Relaxed structures: In2S3

A uniaxial stress strained In2S3 along [11-20]. Positive strain is tensile. The atoms and the rest of the lattice relaxed, so that the only stress is the imposed one.

In2S3 (R-3c), -1% uniaxial strain along [11-20], relaxed in HSE06 (VASP):
{"group": "C2/c", "cell": {"a": 11.464, "b": 6.52, "c": 7.026, "beta": 122.86}, "sites": [["In", "8f", 0.1061, 0.251, 0.0655], ["S", "4e", 0, 0.4512, 0.25], ["S", "8f", 0.1491, 0.1009, 0.7496]]}

In2S3 (R-3c), -1% uniaxial strain along [11-20], relaxed in PBEsol (VASP):
{"group": "C2/c", "cell": {"a": 11.443, "b": 6.509, "c": 7.009, "beta": 122.9}, "sites": [["In", "8f", 0.1062, 0.2509, 0.0657], ["S", "4e", 0, 0.4521, 0.25], ["S", "8f", 0.1484, 0.1018, 0.7496]]}

In2S3 (R-3c), -1% uniaxial strain along [11-20], relaxed in r2SCAN (VASP):
{"group": "C2/c", "cell": {"a": 11.491, "b": 6.537, "c": 7.052, "beta": 122.84}, "sites": [["In", "8f", 0.1052, 0.2509, 0.063], ["S", "4e", 0, 0.4498, 0.25], ["S", "8f", 0.1497, 0.1004, 0.7497]]}

In2S3 (R-3c), -0.5% uniaxial strain along [11-20], relaxed in HSE06 (VASP):
{"group": "C2/c", "cell": {"a": 11.435, "b": 6.553, "c": 7.018, "beta": 122.86}, "sites": [["In", "8f", 0.1057, 0.2505, 0.0657], ["S", "4e", 0, 0.4514, 0.25], ["S", "8f", 0.1491, 0.1009, 0.7498]]}

In2S3 (R-3c), -0.5% uniaxial strain along [11-20], relaxed in PBEsol (VASP):
{"group": "C2/c", "cell": {"a": 11.415, "b": 6.541, "c": 6.999, "beta": 122.89}, "sites": [["In", "8f", 0.1058, 0.2504, 0.066], ["S", "4e", 0, 0.4525, 0.25], ["S", "8f", 0.1485, 0.1016, 0.7498]]}

In2S3 (R-3c), -0.5% uniaxial strain along [11-20], relaxed in r2SCAN (VASP):
{"group": "C2/c", "cell": {"a": 11.463, "b": 6.57, "c": 7.043, "beta": 122.83}, "sites": [["In", "8f", 0.1049, 0.2504, 0.0633], ["S", "4e", 0, 0.4502, 0.25], ["S", "8f", 0.1497, 0.1003, 0.7498]]}

In2S3 (R-3c), +0.5% uniaxial strain along [11-20], relaxed in HSE06 (VASP):
{"group": "C2/c", "cell": {"a": 11.38, "b": 6.619, "c": 7.001, "beta": 122.85}, "sites": [["In", "8f", 0.105, 0.2495, 0.0663], ["S", "4e", 0, 0.4517, 0.25], ["S", "8f", 0.1493, 0.1007, 0.7502]]}

In2S3 (R-3c), +0.5% uniaxial strain along [11-20], relaxed in PBEsol (VASP):
{"group": "C2/c", "cell": {"a": 11.36, "b": 6.607, "c": 6.981, "beta": 122.88}, "sites": [["In", "8f", 0.1051, 0.2496, 0.0666], ["S", "4e", 0, 0.4531, 0.25], ["S", "8f", 0.1487, 0.1012, 0.7502]]}

In2S3 (R-3c), +0.5% uniaxial strain along [11-20], relaxed in r2SCAN (VASP):
{"group": "C2/c", "cell": {"a": 11.41, "b": 6.636, "c": 7.024, "beta": 122.81}, "sites": [["In", "8f", 0.1042, 0.2496, 0.0639], ["S", "4e", 0, 0.4506, 0.25], ["S", "8f", 0.1499, 0.1001, 0.7502]]}

In2S3 (R-3c), +1% uniaxial strain along [11-20], relaxed in HSE06 (VASP):
{"group": "C2/c", "cell": {"a": 11.354, "b": 6.651, "c": 6.992, "beta": 122.85}, "sites": [["In", "8f", 0.1046, 0.249, 0.0666], ["S", "4e", 0, 0.4517, 0.25], ["S", "8f", 0.1493, 0.1007, 0.7504]]}

In2S3 (R-3c), +1% uniaxial strain along [11-20], relaxed in PBEsol (VASP):
{"group": "C2/c", "cell": {"a": 11.335, "b": 6.64, "c": 6.971, "beta": 122.88}, "sites": [["In", "8f", 0.1048, 0.2492, 0.0668], ["S", "4e", 0, 0.4533, 0.25], ["S", "8f", 0.1488, 0.1011, 0.7504]]}

In2S3 (R-3c), +1% uniaxial strain along [11-20], relaxed in r2SCAN (VASP):
{"group": "C2/c", "cell": {"a": 11.384, "b": 6.669, "c": 7.014, "beta": 122.8}, "sites": [["In", "8f", 0.1039, 0.2491, 0.0642], ["S", "4e", 0, 0.4507, 0.25], ["S", "8f", 0.1499, 0.1001, 0.7503]]}

In2S3 (R-3c), +1% uniaxial strain along [11-20], other dimensions held, relaxed in HSE06 (VASP):
{"group": "C2/c", "cell": {"a": 11.407, "b": 6.651, "c": 7.009, "beta": 122.85}, "sites": [["In", "8f", 0.1049, 0.2493, 0.0663], ["S", "4e", 0, 0.4516, 0.25], ["S", "8f", 0.1493, 0.1008, 0.7502]]}

In2S3 (R-3c), +1% uniaxial strain along [11-20], other dimensions held, relaxed in PBEsol (VASP):
{"group": "C2/c", "cell": {"a": 11.387, "b": 6.64, "c": 6.99, "beta": 122.89}, "sites": [["In", "8f", 0.105, 0.2495, 0.0664], ["S", "4e", 0, 0.4531, 0.25], ["S", "8f", 0.1487, 0.1012, 0.7502]]}

In2S3 (R-3c), +1% uniaxial strain along [11-20], other dimensions held, relaxed in r2SCAN (VASP):
{"group": "C2/c", "cell": {"a": 11.437, "b": 6.669, "c": 7.034, "beta": 122.82}, "sites": [["In", "8f", 0.1041, 0.2494, 0.064], ["S", "4e", 0, 0.4507, 0.25], ["S", "8f", 0.1498, 0.1002, 0.7502]]}
